Relaxed structures: Ba2SnTiO6

Biaxial strain was applied to Ba2SnTiO6 in the (001) plane. Positive strain is tensile. The atoms and the rest of the lattice relaxed, so that the only stress is the imposed one.

Ba2SnTiO6 (P4/mmm), unstable to distortion according to a learned potential, relaxed in PBE (VASP):
{"group": "P4/mmm", "cell": {"a": 5.803, "c": 4.126}, "sites": [["Ba", "2e", 0, 0.5, 0.5], ["O", "1b", 0, 0, 0.5], ["O", "1d", 0.5, 0.5, 0.5], ["O", "4j", 0.2431, 0.2431, 0], ["Sn", "1c", 0.5, 0.5, 0], ["Ti", "1a", 0, 0, 0]]}

Ba2SnTiO6 (P4/mmm), +1.5% biaxial strain in the (001) plane, relaxed in PBE (VASP):
{"group": "P4/mmm", "cell": {"a": 5.89, "c": 4.084}, "sites": [["Ba", "2e", 0, 0.5, 0.5], ["O", "1b", 0, 0, 0.5], ["O", "1d", 0.5, 0.5, 0.5], ["O", "4j", 0.243, 0.243, 0], ["Sn", "1c", 0.5, 0.5, 0], ["Ti", "1a", 0, 0, 0]]}

Ba2SnTiO6 (P4/mmm), +3% biaxial strain in the (001) plane, relaxed in PBE (VASP):
{"group": "P4/mmm", "cell": {"a": 5.977, "c": 4.047}, "sites": [["Ba", "2e", 0, 0.5, 0.5], ["O", "1b", 0, 0, 0.5], ["O", "1d", 0.5, 0.5, 0.5], ["O", "4j", 0.243, 0.243, 0], ["Sn", "1c", 0.5, 0.5, 0], ["Ti", "1a", 0, 0, 0]]}

Ba2SnTiO6 (P4/mmm), +4.5% biaxial strain in the (001) plane, relaxed in PBE (VASP):
{"group": "P4/mmm", "cell": {"a": 6.064, "c": 4.014}, "sites": [["Ba", "2e", 0, 0.5, 0.5], ["O", "1b", 0, 0, 0.5], ["O", "1d", 0.5, 0.5, 0.5], ["O", "4j", 0.2429, 0.2429, 0], ["Sn", "1c", 0.5, 0.5, 0], ["Ti", "1a", 0, 0, 0]]}

Ba2SnTiO6 (P4/mmm), +4.5% biaxial strain in the (001) plane, other dimensions held, relaxed in PBE (VASP) (doubtful):
{"group": "P4/mmm", "cell": {"a": 6.064, "c": 4.126}, "sites": [["Ba", "2e", 0, 0.5, 0.5], ["O", "1b", 0, 0, 0.5], ["O", "1d", 0.5, 0.5, 0.5], ["O", "4j", 0.2427, 0.2427, 0], ["Sn", "1c", 0.5, 0.5, 0], ["Ti", "1a", 0, 0, 0]]}
